Relaxed structures: CaLaAlO4

One point defect at a time was put into CaLaAlO4: O vacancy (next to 2 Al); Ca vacancy. The perfect cell has 35 atoms. Its lattice was held, and the atoms relaxed.

A neutral O vacancy (next to 2 Al) in CaLaAlO4 (I4mm), 35-atom cell, relaxed in PBE (VASP):
34
Lattice="3.7356 7.4711 0 7.4711 -3.7356 0 -5.6034 -1.8678 -6.1855" pbc="T T T"
O 0.016 -1.856 -6.181
O -0.016 1.856 -6.181
Al -1.871 -1.873 -6.072
Al 1.905 -1.865 -6.068
Al -1.905 1.865 -6.068
Al 1.871 1.873 -6.072
Al 5.603 1.868 -6.048
Ca 0 0 -4.452
Ca 3.736 -3.736 -4.427
Ca 3.735 0 -4.427
Ca 0.009 3.735 -4.448
Ca 3.726 3.737 -4.448
O -1.867 -1.891 -4.163
O 1.932 -1.861 -4.16
O -1.932 1.861 -4.16
O 1.867 1.891 -4.163
O 5.603 1.868 -4.147
O 0 0 -2.11
O 3.754 0.012 -2.071
O 7.466 -0.004 -2.097
O 3.741 3.739 -2.097
O 7.453 3.723 -2.071
La 1.858 -1.871 -1.784
La 5.613 -1.864 -1.784
La 1.867 1.872 -1.786
La 5.603 1.868 -1.782
La 1.868 5.599 -1.786
O 3.736 -1.868 -0.036
O 7.514 -1.858 -0.006
O 1.858 -0.033 -0.017
O 3.693 1.87 -0.003
O 7.514 1.866 -0.003
O 9.349 3.769 -0.017
O 3.692 5.594 -0.006

A neutral Ca vacancy in CaLaAlO4 (I4mm), 35-atom cell, spin-polarized, relaxed in PBE (VASP):
{"group": "I4", "cell": {"a": 8.353, "c": 12.371}, "sites": [["Al", "2a", 0, 0, 0.5901], ["Al", "8c", 0.0986, 0.7035, 0.0852], ["Ca", "8c", 0.1005, 0.7, 0.4583], ["La", "2a", 0, 0, 0.2405], ["La", "8c", 0.0982, 0.702, 0.7481], ["O", "2a", 0, 0, 0.4353], ["O", "2a", 0, 0, 0.7545], ["O", "4b", 0, 0.5, 0.1084], ["O", "8c", 0.0999, 0.2012, 0.5999], ["O", "8c", 0.1022, 0.2053, 0.1027], ["O", "8c", 0.1049, 0.6736, 0.9358], ["O", "8c", 0.1065, 0.7024, 0.271]]}
